Cubic Nb2RuCu from first principles

Nb2RuCu was derived from Ti2RuCu (Fm-3m) by replacing Ti by Nb.

How was it computed?
We optimised the atoms and lattice with plane-wave r2SCAN, keeping the symmetry. For comparison we relaxed it with the hybrid HSE06.

Computing times, on virtual CPUs of a shared Intel Xeon server
Method | k-points | One run
r2SCAN | 10×10×10 | 33 s on 1 CPU
r2SCAN+rVV10 | 10×10×10 | 19 s on 1 CPU
HSE06 | 8×8×8 | 44 s on 4 CPUs
One run is the wall time to compute the 4-atom cell from scratch, at fixed geometry with those k-points, plus any analysis of its bands, orbitals and charges, which differs between methods.

A machine-learned potential finds that this structure, once disturbed, distorts and gains at least 107 meV per atom. The plasma energy is the unscreened one, from the bands' slopes on the Fermi surface, which was sampled on a fine grid of its own, and not on the k-mesh. It is not the plasmon's energy, which is shifted by transitions between bands. Among metals that have been measured, Drude fits to optical data mostly come within 10% of such values for simple and noble metals. They are up to about 40% lower for transition metals and their compounds, and lower still for strongly correlated ones. The product ρλ of resistivity and mean free path follows from the Fermi surface alone, which was sampled on a fine grid of its own, and not on the k-mesh. It assumes one mean free path λ for all electrons, and gives neither ρ nor λ by itself. The smaller it is, the less resistivity a thin film's or wire's surfaces add. As a guide to real films it is rough: among metals that have been measured, fits to resistivity against thickness match it for some, and are larger for most, at times tenfold. HSE06 tends to make a metal's bands too wide and its moments too large, so a GGA is often nearer to measurement.

Where are the atoms?
The crystal is cubic (Fm-3m). Its primitive cell in extended XYZ format, in Å:
4
Lattice="0 3.1423 3.1423 3.1423 0 3.1423 3.1423 3.1423 0" pbc="T T T"
Nb 1.571 1.571 1.571
Nb 4.713 4.713 4.713
Cu 3.142 3.142 3.142
Ru 0 0 0

What does the calculation predict?
Formation energy (eV/atom): r2SCAN gives 0.035, HSE06 gives 0.009
Volume per atom (Å³): r2SCAN gives 15.51, HSE06 gives 15.40
Drude plasma energy (mean over directions), in eV: r2SCAN gives 4.85
Resistivity times mean free path, ρλ (mean over directions), in 10⁻¹⁶ Ω m²: r2SCAN gives 7.32

It has no band gap in r2SCAN, and the states at the Fermi level are mainly Nb d and Ru d. It has none in HSE06 either.

What is known of its stability?
At 0 K, r2SCAN finds no imaginary vibration at the zone centre, though PBEsol in a DFT program finds it unstable against strain. In r2SCAN it is unstable against its elements.